Relaxed structures: HfZr3O8

Films of HfZr3O8 with (010) faces were cut to different thicknesses. Each has the bulk's composition, and bare surfaces. Indices refer to the conventional cell of the ordered crystal (Immm). On the tetragonal axes of the simpler crystal in which Zr and Hf aren't told apart, (010) is of the type {110}. The in-plane lattice was held at the bulk's, and all atoms relaxed.

The (010) surface of HfZr3O8 (Immm), 3.5 Å film, relaxed in PBE:
12
Lattice="6.9278 0 0 0 6.515 0 0 0 15.6991" pbc="T T F"
O 3.464 0 6.562
O 3.464 3.258 6.562
Hf 0 0 7.85
O 1.242 1.623 7.85
Zr 3.464 1.629 7.85
O 5.686 1.623 7.85
Zr 0 3.258 7.85
O 1.242 4.892 7.85
Zr 3.464 4.886 7.85
O 5.686 4.892 7.85
O 3.464 0 9.137
O 3.464 3.258 9.137

The (010) surface of HfZr3O8 (Immm), 6.9 Å film, relaxed in PBE:
24
Lattice="6.9278 0 0 0 6.515 0 0 0 19.1592" pbc="T T F"
O 3.464 0 6.389
O 3.464 3.258 6.387
Zr 3.464 1.629 7.496
Zr 3.464 4.886 7.496
O 1.304 1.614 7.76
O 5.624 1.614 7.76
O 1.304 4.901 7.76
O 5.624 4.901 7.76
Hf 0 0 8.139
Zr 0 3.258 8.132
O 3.464 0 9.105
O 3.464 3.258 9.095
O 0 0 10.064
O 0 3.258 10.054
Zr 3.464 0 11.027
Hf 3.464 3.258 11.02
O 2.16 1.643 11.399
O 4.768 1.643 11.399
O 2.16 4.872 11.399
O 4.768 4.872 11.399
Zr 0 1.628 11.663
Zr 0 4.887 11.663
O 0 0 12.772
O 0 3.258 12.77

The (010) surface of HfZr3O8 (Immm), 10.4 Å film, relaxed in PBE:
36
Lattice="6.9278 0 0 0 6.515 0 0 0 22.6193" pbc="T T F"
O 3.464 0 6.555
O 3.464 3.258 6.554
O 1.273 1.618 7.691
Zr 3.464 1.629 7.69
O 5.655 1.618 7.691
O 1.273 4.897 7.691
Zr 3.464 4.886 7.69
O 5.655 4.897 7.691
Hf 0 0 7.975
Zr 0 3.258 7.956
O 3.464 0 9.234
O 3.464 3.258 9.232
O 0 3.258 9.949
O 0 0 9.953
Zr 3.464 0 11.31
Zr 0 1.633 11.31
O 2.067 1.642 11.31
O 4.861 1.642 11.31
Hf 3.464 3.258 11.31
Zr 0 4.882 11.31
O 2.067 4.873 11.31
O 4.861 4.873 11.31
O 0 0 12.667
O 0 3.258 12.67
O 3.464 0 13.385
O 3.464 3.258 13.387
Hf 0 0 14.644
Zr 0 3.258 14.663
O 1.273 1.618 14.928
Zr 3.464 1.629 14.929
O 5.655 1.618 14.928
O 1.273 4.897 14.928
Zr 3.464 4.886 14.929
O 5.655 4.897 14.928
O 3.464 0 16.064
O 3.464 3.258 16.065
